Relaxed structures: TaMo5

Films of TaMo5 with (11-20) faces were cut to different thicknesses. Each has the bulk's composition, and bare surfaces. Indices refer to the conventional cell of the ordered crystal (P-3m1). On the cubic axes of the simpler crystal in which Mo and Ta aren't told apart, (11-20) is of the type {110}. The in-plane lattice was held at the bulk's, and all atoms relaxed.

TaMo5 (P-3m1), relaxed in PBEsol:
{"group": "P-3m1", "cell": {"a": 4.463, "c": 5.448}, "sites": [["Mo", "1b", 0, 0, 0.5], ["Mo", "2d", "1/3", "2/3", 0.1701], ["Mo", "2d", "1/3", "2/3", 0.6678], ["Ta", "1a", 0, 0, 0]]}

The (11-20) surface of TaMo5 (P-3m1), 4.5 Å film, relaxed in r2SCAN:
12
Lattice="5.4807 0 0 0 7.7826 0 0 0 15.2317" pbc="T T F"
Ta 0 3.891 6.486
Mo 4.568 1.282 6.596
Mo 2.74 3.891 6.578
Mo 0.912 6.501 6.596
Mo 1.796 1.282 6.653
Mo 3.685 6.5 6.653
Mo 0.912 2.609 8.636
Mo 3.685 2.609 8.579
Mo 1.796 5.173 8.579
Mo 4.568 5.173 8.636
Ta 0 0 8.745
Mo 2.74 0 8.654

The (11-20) surface of TaMo5 (P-3m1), 4.5 Å film, relaxed in PBEsol:
12
Lattice="5.4482 0 0 0 7.7308 0 0 0 15.2317" pbc="T T F"
Ta 0 3.865 6.492
Mo 4.542 1.274 6.603
Mo 2.724 3.865 6.584
Mo 0.906 6.457 6.603
Mo 1.792 1.272 6.658
Mo 3.657 6.458 6.658
Mo 2.724 0 8.648
Mo 0.906 2.592 8.629
Mo 3.657 2.593 8.574
Mo 1.792 5.138 8.574
Mo 4.542 5.139 8.629
Ta 0 0 8.74

The (11-20) surface of TaMo5 (P-3m1), 6.7 Å film, relaxed in r2SCAN:
18
Lattice="5.4807 0 0 0 7.7826 0 0 0 17.4635" pbc="T T F"
Mo 4.548 1.281 6.545
Ta 0 3.891 6.473
Mo 0.933 6.502 6.545
Mo 1.822 1.318 6.608
Mo 2.74 3.891 6.569
Mo 3.659 6.465 6.608
Ta 0 0 8.732
Mo 2.74 0 8.732
Mo 0.915 2.607 8.732
Mo 3.678 2.607 8.732
Mo 1.803 5.175 8.732
Mo 4.566 5.175 8.732
Mo 1.822 1.318 10.855
Mo 4.548 1.281 10.919
Mo 2.74 3.891 10.895
Mo 0.933 6.502 10.919
Mo 3.659 6.465 10.855
Ta 0 3.891 10.991

The (11-20) surface of TaMo5 (P-3m1), 6.7 Å film, relaxed in PBEsol:
18
Lattice="5.4482 0 0 0 7.7308 0 0 0 17.4635" pbc="T T F"
Ta 0 3.865 6.485
Mo 1.813 1.305 6.62
Mo 4.52 1.271 6.562
Mo 2.724 3.865 6.587
Mo 3.635 6.426 6.62
Mo 0.928 6.46 6.562
Ta 0 0 8.732
Mo 2.724 0 8.732
Mo 0.908 2.592 8.732
Mo 3.653 2.59 8.732
Mo 1.795 5.141 8.732
Mo 4.54 5.139 8.732
Mo 1.813 1.305 10.844
Mo 3.635 6.426 10.844
Mo 4.52 1.271 10.902
Mo 2.724 3.865 10.876
Mo 0.928 6.46 10.902
Ta 0 3.865 10.978

The (11-20) surface of TaMo5 (P-3m1), 8.9 Å film, relaxed in r2SCAN:
24
Lattice="5.4807 0 0 0 7.7826 0 0 0 19.6952" pbc="T T F"
Mo 4.549 1.283 6.549
Ta 0 3.891 6.494
Mo 0.931 6.5 6.549
Mo 1.814 1.308 6.599
Mo 2.74 3.891 6.558
Mo 3.666 6.474 6.599
Ta 0 0 8.725
Mo 2.74 0 8.731
Mo 0.925 2.599 8.717
Mo 3.665 2.598 8.711
Mo 1.816 5.185 8.711
Mo 4.556 5.183 8.717
Mo 1.816 1.294 10.984
Mo 4.556 1.292 10.978
Ta 0 3.891 10.97
Mo 2.74 3.891 10.964
Mo 0.925 6.491 10.978
Mo 3.665 6.489 10.984
Mo 2.74 0 13.137
Mo 0.931 2.608 13.146
Mo 3.666 2.583 13.096
Mo 1.814 5.199 13.096
Mo 4.549 5.174 13.146
Ta 0 0 13.201

The (11-20) surface of TaMo5 (P-3m1), 8.9 Å film, relaxed in PBEsol:
24
Lattice="5.4482 0 0 0 7.7308 0 0 0 19.6952" pbc="T T F"
Ta 0 3.865 6.514
Mo 1.807 1.295 6.62
Mo 4.523 1.275 6.575
Mo 2.724 3.865 6.586
Mo 3.642 6.436 6.62
Mo 0.925 6.456 6.575
Ta 0 0 8.736
Mo 2.724 0 8.74
Mo 0.918 2.583 8.726
Mo 3.64 2.581 8.721
Mo 4.53 5.148 8.726
Mo 1.808 5.15 8.721
Mo 1.808 1.285 10.975
Mo 4.53 1.282 10.969
Ta 0 3.865 10.959
Mo 2.724 3.865 10.956
Mo 0.918 6.448 10.969
Mo 3.64 6.446 10.975
Mo 2.724 0 13.11
Mo 0.925 2.591 13.121
Mo 3.642 2.57 13.075
Mo 4.523 5.14 13.121
Mo 1.807 5.161 13.075
Ta 0 0 13.182
